Relaxed structures: SnSe

Biaxial strain was applied to SnSe in the (010) plane. Positive strain is tensile. The atoms and the rest of the lattice relaxed, so that the only stress is the imposed one.

SnSe (Cmcm), unstable to distortion according to a learned potential, relaxed in rev-vdW-DF2 (VASP):
{"group": "Cmcm", "cell": {"a": 4.261, "b": 11.777, "c": 4.279}, "sites": [["Se", "4c", 0, 0.3587, 0.75], ["Sn", "4c", 0, 0.1259, 0.75]]}

SnSe (Cmcm), unstable to distortion according to a learned potential, relaxed in LDA (CP2K):
{"group": "Cmcm", "cell": {"a": 4.187, "b": 11.515, "c": 4.183}, "sites": [["Se", "4c", 0, 0.3595, 0.25], ["Sn", "4c", 0, 0.1256, 0.25]]}

SnSe (Cmcm), -1.5% biaxial strain in the (010) plane, relaxed in rev-vdW-DF2 (VASP):
{"group": "Cmcm", "cell": {"a": 4.197, "b": 11.83, "c": 4.215}, "sites": [["Se", "4c", 0, 0.3567, 0.75], ["Sn", "4c", 0, 0.1238, 0.75]]}

SnSe (Cmcm), -1.5% biaxial strain in the (010) plane, relaxed in LDA (CP2K):
{"group": "Cmcm", "cell": {"a": 4.123, "b": 11.573, "c": 4.12}, "sites": [["Se", "4c", 0, 0.3574, 0.25], ["Sn", "4c", 0, 0.1232, 0.25]]}

SnSe (Cmcm), -0.75% biaxial strain in the (010) plane, relaxed in rev-vdW-DF2 (VASP):
{"group": "Cmcm", "cell": {"a": 4.229, "b": 11.805, "c": 4.247}, "sites": [["Se", "4c", 0, 0.3577, 0.75], ["Sn", "4c", 0, 0.1249, 0.75]]}

SnSe (Cmcm), -0.75% biaxial strain in the (010) plane, relaxed in LDA (CP2K):
{"group": "Cmcm", "cell": {"a": 4.155, "b": 11.545, "c": 4.152}, "sites": [["Se", "4c", 0, 0.3584, 0.25], ["Sn", "4c", 0, 0.1243, 0.25]]}

SnSe (Cmcm), +0.75% biaxial strain in the (010) plane, relaxed in rev-vdW-DF2 (VASP):
{"group": "Cmcm", "cell": {"a": 4.293, "b": 11.763, "c": 4.311}, "sites": [["Se", "4c", 0, 0.3595, 0.75], ["Sn", "4c", 0, 0.1269, 0.75]]}

SnSe (Cmcm), +0.75% biaxial strain in the (010) plane, relaxed in LDA (CP2K):
{"group": "Cmcm", "cell": {"a": 4.218, "b": 11.485, "c": 4.214}, "sites": [["Se", "4c", 0, 0.3602, 0.25], ["Sn", "4c", 0, 0.1263, 0.25]]}

SnSe (Cmcm), +1.5% biaxial strain in the (010) plane, relaxed in rev-vdW-DF2 (VASP):
{"group": "Cmcm", "cell": {"a": 4.325, "b": 11.74, "c": 4.343}, "sites": [["Se", "4c", 0, 0.3602, 0.75], ["Sn", "4c", 0, 0.1276, 0.75]]}

SnSe (Cmcm), +1.5% biaxial strain in the (010) plane, relaxed in LDA (CP2K):
{"group": "Cmcm", "cell": {"a": 4.249, "b": 11.462, "c": 4.246}, "sites": [["Se", "4c", 0, 0.3608, 0.25], ["Sn", "4c", 0, 0.127, 0.25]]}

SnSe (Cmcm), +1.5% biaxial strain in the (010) plane, other dimensions held, relaxed in rev-vdW-DF2 (VASP):
{"group": "Cmcm", "cell": {"a": 4.325, "b": 11.781, "c": 4.343}, "sites": [["Se", "4c", 0, 0.3598, 0.75], ["Sn", "4c", 0, 0.1279, 0.75]]}

SnSe (Cmcm), +1.5% biaxial strain in the (010) plane, other dimensions held, relaxed in LDA (CP2K):
{"group": "Cmcm", "cell": {"a": 4.249, "b": 11.509, "c": 4.246}, "sites": [["Se", "4c", 0, 0.3605, 0.25], ["Sn", "4c", 0, 0.1274, 0.25]]}
